ZrIrIn5 (P4/mmm)

ZrIrIn5 was modelled from ZrPdIn5 (P4/mmm) by replacing Pd by Ir.

Our DFT code relaxed the cell in r2SCAN, with our DFT code's soft PAW datasets, plane waves to 500 eV, Gaussian smearing of 0.1 eV. A copy was also relaxed with PBEsol (our DFT code) and the machine-learned potential PET-MAD-S 1.6.

Computing times, on virtual CPUs of a shared AMD EPYC server
Method | k-points | One run
r2SCAN (our DFT code) | 8×8×5 | 33 s on 1 CPU
PBEsol (our DFT code) | 8×8×5 | 22 s on 1 CPU
mBEEF (VASP) | 8×8×5 | not given
r2SCAN+SOC (our DFT code) | 8×8×5 | 1.7 min on 4 CPUs
HSE06 (our DFT code) | 7×7×4 | 45 s on 4 CPUs
HSE03 (our DFT code) | 7×7×4 | 45 s on 4 CPUs
PET-MAD-S 1.6 | n/a | under 1 s on 1 CPU
One run is the wall time to compute the 7-atom cell from scratch, at fixed geometry with those k-points, plus any analysis of its bands, orbitals and charges, which differs between methods.

The resistivity is only the part that phonons cause in a perfect, ordered crystal, by the Boltzmann equation with harmonic phonons and no thermal expansion. In tests, half of 74 compounds measured 1.1 to 2 times r2SCAN's value, or 1.2 to 2.1 times PBEsol's, in part from their defects. A quarter measured more, carbides often several times as much, and a few about a third less than was computed. Spin-orbit coupling is left out, and can matter with Ir: in tests with Ta, W, Re, Ir and Pt, leaving it out put the resistivity 4 to 36% low. The mean over directions is the inverse of the mean conductivity, and is near a polycrystal's value. The density of states is a broadened average over interpolated bands, and can be 20% or more from the value at the Fermi level itself.

The crystal is tetragonal, P4/mmm (No. 123), with a = 4.574 Å, c = 7.307 Å. Its sites are Zr 1a (0, 0, 0); Ir 1b (0, 0, 1/2); In 1c (1/2, 1/2, 0), 4i (0, 1/2, 0.295).

At 0 K, r2SCAN finds no imaginary vibration in a supercell of 126 atoms.

Property | r2SCAN | PBEsol | PET-MAD-S 1.6
Formation energy (eV/atom) | −0.315 | −0.240 | −0.337
Volume per atom (Å³) | 21.84 | 21.39 | 21.90
Resistivity from phonons at 300 K (mean over directions), in μΩ cm | 28.4 | 27.7 | n/a
Bulk modulus (GPa) | n/a | 99 | 79
Density of states at E_F (states/eV per atom) | 0.41 | 0.45 | n/a
Shear modulus (GPa) | n/a | 39 | 31

It has no band gap in r2SCAN. It has none in HSE06 or HSE03 either.